Relaxed structures: Lu2Pd2Pb

In Lu2Pd2Pb, every Lu atom was replaced by Sc, Y, Gd or Dy. Each began in the structure of Lu2Pd2Pb, and the atoms and the lattice relaxed within its symmetry.

Lu2Pd2Pb (P4/mbm), relaxed in PBEsol (VASP):
{"group": "P4/mbm", "cell": {"a": 7.669, "c": 3.547}, "sites": [["Lu", "4h", 0.1696, 0.6696, 0.5], ["Pb", "2a", 0, 0, 0], ["Pd", "4g", 0.1262, 0.3738, 0]]}

Lu2Pd2Pb (P4/mbm), relaxed in WC (GPAW):
{"group": "P4/mbm", "cell": {"a": 7.673, "c": 3.555}, "sites": [["Lu", "4h", 0.1693, 0.6693, 0.5], ["Pb", "2a", 0, 0, 0], ["Pd", "4g", 0.1266, 0.3734, 0]]}

Sc2Pd2Pb (P4/mbm), relaxed in WC (GPAW):
{"group": "P4/mbm", "cell": {"a": 7.608, "c": 3.299}, "sites": [["Pb", "2a", 0, 0, 0], ["Pd", "4g", 0.1276, 0.3724, 0], ["Sc", "4h", 0.1667, 0.6667, 0.5]]}

Y2Pd2Pb (P4/mbm), relaxed in PBEsol (VASP):
{"group": "P4/mbm", "cell": {"a": 7.709, "c": 3.666}, "sites": [["Pb", "2a", 0, 0, 0], ["Pd", "4g", 0.1251, 0.3749, 0], ["Y", "4h", 0.173, 0.673, 0.5]]}

Gd2Pd2Pb (P4/mbm), spin-polarized, relaxed in PBEsol (VASP):
{"group": "P4/mbm", "cell": {"a": 7.737, "c": 3.707}, "sites": [["Gd", "4h", 0.1737, 0.6737, 0.5], ["Pb", "2a", 0, 0, 0], ["Pd", "4g", 0.1252, 0.3748, 0]]}

Y2Pd2Pb (P4/mbm), held on the lattice of Lu2Pd2Pb, relaxed in PBEsol (VASP):
{"group": "P4/mbm", "cell": {"a": 7.669, "c": 3.547}, "sites": [["Pb", "2a", 0, 0, 0], ["Pd", "4g", 0.125, 0.375, 0], ["Y", "4h", 0.1732, 0.6732, 0.5]]}
